Relaxed structures: MgH2

One point defect at a time was put into MgH2: H vacancy; Mg vacancy. The perfect cell has 48 atoms. Its lattice was held, and the atoms relaxed.

A neutral H vacancy in MgH2 (P42/mnm), 48-atom cell, spin-polarized, relaxed in r2SCAN:
{"group": "Fmm2", "cell": {"a": 11.986, "b": 12.684, "c": 12.684}, "sites": [["H", "4a", 0, 0, 0.1525], ["H", "4a", 0, 0, 0.3487], ["H", "4a", 0, 0, 0.8456], ["H", "8b", 0.25, 0.25, 0.0975], ["H", "8b", 0.25, 0.25, 0.4022], ["H", "8c", 0, 0.2488, 0.0972], ["H", "8c", 0, 0.2497, 0.9019], ["H", "8d", 0.2487, 0, 0.1527], ["H", "8d", 0.2495, 0, 0.3482], ["H", "16e", 0.1247, 0.1525, 0.2503], ["H", "16e", 0.1248, 0.0977, 0.5013], ["H", "16e", 0.125, 0.0975, 0.9995], ["H", "16e", 0.1254, 0.152, 0.7489], ["Mg", "4a", 0, 0, 0], ["Mg", "4a", 0, 0, 0.501], ["Mg", "8b", 0.25, 0.25, 0.2499], ["Mg", "8c", 0, 0.2491, 0.7493], ["Mg", "8d", 0.1244, 0, 0.2505], ["Mg", "8d", 0.1265, 0, 0.7501], ["Mg", "8d", 0.2499, 0, 0.5008], ["Mg", "16e", 0.125, 0.2498, 0.9998]]}

A neutral H vacancy in MgH2 (P42/mnm), 48-atom cell, spin-polarized, relaxed in PBEsol:
{"group": "Fmm2", "cell": {"a": 12.032, "b": 12.66, "c": 12.66}, "sites": [["H", "4a", 0, 0, 0.1525], ["H", "4a", 0, 0, 0.3493], ["H", "4a", 0, 0, 0.8453], ["H", "8b", 0.25, 0.25, 0.0975], ["H", "8b", 0.25, 0.25, 0.402], ["H", "8c", 0, 0.2487, 0.0972], ["H", "8c", 0, 0.2499, 0.9017], ["H", "8d", 0.2487, 0, 0.1528], ["H", "8d", 0.2496, 0, 0.3484], ["H", "16e", 0.1247, 0.1524, 0.2504], ["H", "16e", 0.1248, 0.0977, 0.5017], ["H", "16e", 0.1249, 0.0976, 0.9992], ["H", "16e", 0.1252, 0.1519, 0.7483], ["Mg", "4a", 0, 0, 0.5018], ["Mg", "4a", 0, 0, 0], ["Mg", "8b", 0.25, 0.25, 0.2498], ["Mg", "8c", 0, 0.2494, 0.7491], ["Mg", "8d", 0.1244, 0, 0.2508], ["Mg", "8d", 0.1265, 0, 0.7504], ["Mg", "8d", 0.25, 0, 0.501], ["Mg", "16e", 0.125, 0.2498, 0.9997]]}

A neutral Mg vacancy in MgH2 (P42/mnm), 48-atom cell, spin-polarized, relaxed in r2SCAN:
{"group": "Fmmm", "cell": {"a": 11.986, "b": 12.684, "c": 12.684}, "sites": [["H", "8i", 0, 0, 0.1534], ["H", "8i", 0, 0, 0.352], ["H", "16j", 0.25, 0.25, 0.0984], ["H", "16m", 0, 0.2472, 0.0983], ["H", "16n", 0.2469, 0, 0.1526], ["H", "16o", 0.1245, 0.0967, 0], ["H", "16o", 0.1317, 0.1035, 0.5], ["H", "32p", 0.1253, 0.1524, 0.2509], ["Mg", "4a", 0, 0, 0], ["Mg", "8c", 0, 0.25, 0.25], ["Mg", "8f", 0.25, 0.25, 0.25], ["Mg", "8g", 0.2472, 0, 0.5], ["Mg", "16n", 0.1246, 0, 0.254], ["Mg", "16o", 0.1245, 0.2468, 0]]}

A neutral Mg vacancy in MgH2 (P42/mnm), 48-atom cell, spin-polarized, relaxed in PBEsol:
{"group": "Fmmm", "cell": {"a": 12.032, "b": 12.66, "c": 12.66}, "sites": [["H", "8i", 0, 0, 0.1538], ["H", "8i", 0, 0, 0.356], ["H", "16j", 0.25, 0.25, 0.0985], ["H", "16m", 0, 0.2466, 0.0985], ["H", "16n", 0.2457, 0, 0.1526], ["H", "16o", 0.1251, 0.0972, 0], ["H", "16o", 0.1279, 0.1017, 0.5], ["H", "32p", 0.1253, 0.1523, 0.2511], ["Mg", "4a", 0, 0, 0], ["Mg", "8c", 0, 0.25, 0.25], ["Mg", "8f", 0.25, 0.25, 0.25], ["Mg", "8g", 0.2462, 0, 0.5], ["Mg", "16n", 0.1239, 0, 0.2562], ["Mg", "16o", 0.1246, 0.2481, 0]]}
